Crystal record: Ca2GeTe2F2 (P-4m2)

This crystal was built from Ba2GeTe2F2 (P-4m2) by replacing Ba by Ca.

How was it computed?
The geometry is from HSE06 (our DFT code, 420 eV cutoff) under symmetry constraints. Values from r2SCAN (our DFT code) and PBEsol+SOC (our DFT code) follow a separate relaxation.

Computing times, on virtual CPUs of a shared AMD EPYC server
Method | k-points | One run
HSE06 (our DFT code) | 7×7×3 | 88 s on 2 CPUs
r2SCAN (our DFT code) | 7×7×3 | 32 s on 1 CPU
PBEsol+SOC (our DFT code) | 7×7×3 | 39 s on 1 CPU
rSCAN (GPAW) | 7×7×3 | not given
SCAN+rVV10 (VASP) | 7×7×3 | not given
LC-ωPBE (our DFT code) | 4×4×2 | 2.1 min on 1 CPU
One run is the wall time to compute the 7-atom cell from scratch, at fixed geometry with those k-points, plus any analysis of its bands, orbitals and charges, which differs between methods. Semilocal runs correct the energies, forces and stresses of LC-ωPBE (our DFT code) for a coarse k-mesh, and a single run's time leaves them out.

A machine-learned potential finds that this structure, once disturbed, distorts and gains at least 17 meV per atom.

Where are the atoms?
The crystal is tetragonal (P-4m2). Its primitive cell in extended XYZ format, in Å:
7
Lattice="4.0646 0 0 0 4.0646 0 0 0 10.0195" pbc="T T T"
F 2.032 2.032 5.01
F 0 0 5.01
Ge 0 0 0
Te 0 2.032 7.985
Te 2.032 0 2.034
Ca 0 2.032 3.765
Ca 2.032 0 6.255

Ca has 4 F at 2.38 Å; Ge has 4 Te at 2.88 Å.

What does the calculation predict?
Property | HSE06 | r2SCAN | PBEsol+SOC
Band gap (eV) | 1.37 | 1.10 | 0.66
Formation energy (eV/atom) | −2.150 | −2.244 | −2.061
Volume per atom (Å³) | 23.65 | 23.48 | 22.85
Harmonic-mean electron mass (m_e) | n/a | 1.626 | 1.672
Harmonic-mean hole mass (m_e) | n/a | 0.58 | 0.49
Highest TO phonon at Γ (cm⁻¹) | 289 | 292 | 289

In HSE06 the gap is indirect. LC-ωPBE typically makes a semiconductor's gap 4.5 eV too wide. The hybrid LC-ωPBE in our DFT code disagrees on the band gap, giving 5.27 eV.

What is known of its stability?
At 0 K, HSE06 finds no imaginary vibration at the zone centre, though PBEsol in the program VASP finds it unstable against strain.